Relaxed structures: MnAgZn

One point defect at a time was put into MnAgZn: Zn vacancy; Mn-on-Zn antisite; C interstitial. The perfect cell has 24 atoms. Its lattice was held, and the atoms relaxed.

A neutral Zn vacancy in MnAgZn (P4/nmm), 24-atom cell, spin-polarized, relaxed in r2SCAN:
{"group": "I4mm", "cell": {"a": 5.613, "c": 20.883}, "sites": [["Ag", "2a", 0, 0, 0.2027], ["Ag", "2a", 0, 0, 0.7025], ["Ag", "4b", 0, 0.5, 0.2031], ["Ag", "8c", 0.2457, 0.2457, 0.3007], ["Mn", "2a", 0, 0, 0.0361], ["Mn", "2a", 0, 0, 0.54], ["Mn", "4b", 0, 0.5, 0.0381], ["Mn", "8c", 0.2437, 0.2437, 0.4571], ["Zn", "2a", 0, 0, 0.8822], ["Zn", "4b", 0, 0.5, 0.381], ["Zn", "8c", 0.2481, 0.2481, 0.1171]]}

A neutral Zn vacancy in MnAgZn (P4/nmm), 24-atom cell, spin-polarized, relaxed in PBEsol (doubtful):
{"group": "I4mm", "cell": {"a": 5.557, "c": 20.891}, "sites": [["Ag", "2a", 0, 0, 0.2005], ["Ag", "2a", 0, 0, 0.7001], ["Ag", "4b", 0, 0.5, 0.2009], ["Ag", "8c", 0.2476, 0.2476, 0.3041], ["Mn", "2a", 0, 0, 0.0252], ["Mn", "2a", 0, 0, 0.5266], ["Mn", "4b", 0, 0.5, 0.0265], ["Mn", "8c", 0.2458, 0.2458, 0.4699], ["Zn", "2a", 0, 0, 0.8921], ["Zn", "4b", 0, 0.5, 0.3914], ["Zn", "8c", 0.2493, 0.2493, 0.1074]]}

A neutral Mn-on-Zn antisite in MnAgZn (P4/nmm), 24-atom cell, spin-polarized, relaxed in r2SCAN (doubtful):
{"group": "I4mm", "cell": {"a": 5.613, "c": 20.883}, "sites": [["Ag", "2a", 0, 0, 0.2013], ["Ag", "2a", 0, 0, 0.7002], ["Ag", "4b", 0, 0.5, 0.2009], ["Ag", "8c", 0.2495, 0.2495, 0.7979], ["Mn", "2a", 0, 0, 0.0394], ["Mn", "2a", 0, 0, 0.3876], ["Mn", "2a", 0, 0, 0.5376], ["Mn", "4b", 0, 0.5, 0.0381], ["Mn", "8c", 0.2465, 0.2465, 0.9631], ["Zn", "2a", 0, 0, 0.8829], ["Zn", "4b", 0, 0.5, 0.3836], ["Zn", "8c", 0.2488, 0.2488, 0.1154]]}

A neutral Mn-on-Zn antisite in MnAgZn (P4/nmm), 24-atom cell, spin-polarized, relaxed in PBEsol (doubtful):
{"group": "I4mm", "cell": {"a": 5.557, "c": 20.891}, "sites": [["Ag", "2a", 0, 0, 0.1998], ["Ag", "2a", 0, 0, 0.6978], ["Ag", "4b", 0, 0.5, 0.1989], ["Ag", "8c", 0.2491, 0.2491, 0.8007], ["Mn", "2a", 0, 0, 0.0269], ["Mn", "2a", 0, 0, 0.394], ["Mn", "2a", 0, 0, 0.53], ["Mn", "4b", 0, 0.5, 0.0279], ["Mn", "8c", 0.2464, 0.2464, 0.4718], ["Zn", "2a", 0, 0, 0.8932], ["Zn", "4b", 0, 0.5, 0.3918], ["Zn", "8c", 0.2478, 0.2478, 0.1077]]}

A neutral C interstitial in MnAgZn (P4/nmm), 24-atom cell, spin-polarized, relaxed in r2SCAN:
{"group": "I4mm", "cell": {"a": 5.613, "c": 20.883}, "sites": [["Ag", "2a", 0, 0, 0.195], ["Ag", "2a", 0, 0, 0.7016], ["Ag", "4b", 0, 0.5, 0.1985], ["Ag", "8c", 0.2448, 0.2448, 0.2938], ["C", "2a", 0, 0, 0.9597], ["Mn", "2a", 0, 0, 0.048], ["Mn", "2a", 0, 0, 0.5351], ["Mn", "4b", 0, 0.5, 0.0402], ["Mn", "8c", 0.2489, 0.2489, 0.9576], ["Zn", "2a", 0, 0, 0.3813], ["Zn", "2a", 0, 0, 0.867], ["Zn", "4b", 0, 0.5, 0.3793], ["Zn", "8c", 0.2422, 0.2422, 0.6158]]}

A neutral C interstitial in MnAgZn (P4/nmm), 24-atom cell, spin-polarized, relaxed in PBEsol (doubtful):
{"group": "I4mm", "cell": {"a": 5.557, "c": 20.891}, "sites": [["Ag", "2a", 0, 0, 0.1913], ["Ag", "2a", 0, 0, 0.701], ["Ag", "4b", 0, 0.5, 0.1958], ["Ag", "8c", 0.2436, 0.2436, 0.2949], ["C", "2a", 0, 0, 0.962], ["Mn", "2a", 0, 0, 0.047], ["Mn", "2a", 0, 0, 0.5258], ["Mn", "4b", 0, 0.5, 0.0296], ["Mn", "8c", 0.2442, 0.2442, 0.9672], ["Zn", "2a", 0, 0, 0.3905], ["Zn", "2a", 0, 0, 0.8697], ["Zn", "4b", 0, 0.5, 0.3868], ["Zn", "8c", 0.2371, 0.2371, 0.6081]]}
